Relaxed structures: As2S3

Sheets with different numbers of (001) layers were taken from layered As2S3, stacked as in the bulk. Each sheet stands free in vacuum, and its atoms and in-plane lattice relaxed.

As2S3 (P-1), relaxed in PBE+D3(BJ) (VASP):
{"group": "P-1", "cell": {"a": 5.799, "b": 8.528, "c": 9.991, "alpha": 78.47, "beta": 77.84, "gamma": 89.62}, "sites": [["As", "2i", 0.0512, 0.1339, 0.3388], ["As", "2i", 0.172, 0.8202, 0.1591], ["As", "2i", 0.3993, 0.3663, 0.6709], ["As", "2i", 0.4033, 0.6882, 0.8342], ["S", "2i", 0.059, 0.2776, 0.6232], ["S", "2i", 0.0764, 0.0831, 0.1187], ["S", "2i", 0.2285, 0.3851, 0.2576], ["S", "2i", 0.2651, 0.428, 0.8877], ["S", "2i", 0.3246, 0.7775, 0.616], ["S", "2i", 0.4867, 0.8858, 0.2422]]}

A sheet of As2S3 (P-1), 1 layer, relaxed in PBE+D3(BJ) (VASP):
10
Lattice="5.8727 0.0172 0 -0.0331 8.5717 0 0 0 15.5966" pbc="T T F"
S 4.558 3.421 6.517
S 0.643 7.678 6.515
As 1.338 1.244 7
As 3.871 5.546 7.019
S 3.339 0.513 7.805
S 1.883 4.794 7.835
As 4.225 2.488 8.581
As 0.981 6.77 8.59
S 0.401 1.569 9.063
S 4.812 5.874 9.078

A sheet of As2S3 (P-1), 2 layers, relaxed in PBE+D3(BJ) (VASP):
20
Lattice="5.8285 0.007 0 -0.0476 8.5221 0 0 0 20.4132" pbc="T T F"
S 4.521 3.387 6.521
S 0.618 7.586 6.515
As 1.315 1.208 6.955
As 3.821 5.506 7.011
S 3.32 0.476 7.745
S 1.85 4.731 7.844
As 4.174 2.44 8.584
As 0.972 6.713 8.614
S 0.426 1.571 9.038
S 4.727 5.856 9.085
S 3.19 0.685 11.328
S 1.662 4.963 11.375
As 3.742 4.101 11.83
As 1.069 8.343 11.8
S 0.238 1.803 12.569
S 4.596 6.065 12.669
As 4.095 1.035 13.403
As 0.772 5.325 13.459
S 3.395 3.153 13.892
S 1.422 7.47 13.898
